Crystal record: Sc4Ta4Sn3Ge (I4mm)

This crystal was derived from ScNbGe (P4/nmm) by replacing 75% of the Ge by Sn in an ordered pattern, then replacing Nb by Ta.

Structure relaxed by r2SCAN in a DFT program. Relaxed separately: the hybrid HSE06, PBEsol and the hybrid HSE12s+SOC.

Computing times, on virtual CPUs of a shared AMD EPYC server
Method | k-points | One run
r2SCAN | 6×6×6 | 1.9 min on 1 CPU
PBEsol | 6×6×6 | 78 s on 1 CPU
r2SCAN+SOC | 6×6×6 | 2.3 min on 2 CPUs
HSE06 | 6×6×6 | 52 s on 12 CPUs
HSE12s+SOC | 6×6×6 | 6.3 min on 16 CPUs
One run is the wall time to compute the 12-atom cell from scratch, at fixed geometry with those k-points, plus any analysis of its bands, orbitals and charges, which differs between methods.

HSE06 tends to make a metal's bands too wide and its moments too large, so a GGA is often nearer to measurement. HSE12s+SOC tends to make a metal's bands too wide and its moments too large, so a GGA is often nearer to measurement. HSE12s is a refit of the screened hybrid HSE06, with more exact exchange of half the range. The density of states is a broadened average over interpolated bands, and can be 20% or more from the value at the Fermi level itself.

Property | r2SCAN | HSE06 | PBEsol | HSE12s+SOC
Formation energy (eV/atom) | −0.477 | −0.502 | −0.463 | n/a
Volume per atom (Å³) | 20.85 | 20.81 | 20.31 | 20.85
Density of states within 0.4 eV of E_F (states/eV per atom) | 0.70 | 0.61 | 0.74 | 0.63
Highest phonon at Γ (cm⁻¹) | 253 | n/a | 257 | n/a

It has no band gap in r2SCAN, and the states at the Fermi level are mainly Sc d and Ta d. It has none in HSE06 or HSE12s+SOC either.

At 0 K, r2SCAN finds no imaginary vibration at the zone centre, though PBEsol finds it unstable against strain.

data_Sc4Ta4Sn3Ge
_symmetry_space_group_name_H-M 'I4mm'
_symmetry_Int_Tables_number 107
_cell_length_a 5.728
_cell_length_b 5.728
_cell_length_c 15.25
_cell_angle_alpha 90
_cell_angle_beta 90
_cell_angle_gamma 90
loop_
_atom_site_label
_atom_site_fract_x
_atom_site_fract_y
_atom_site_fract_z
Sc1 0 0.5 0.4189
Sc2 0 0 0.5816
Sc3 0 0 0.0731
Sn1 0 0.5 0.1141
Sn2 0 0 0.389
Ge1 0 0 0.881
Ta1 0.2522 0.2522 0.2524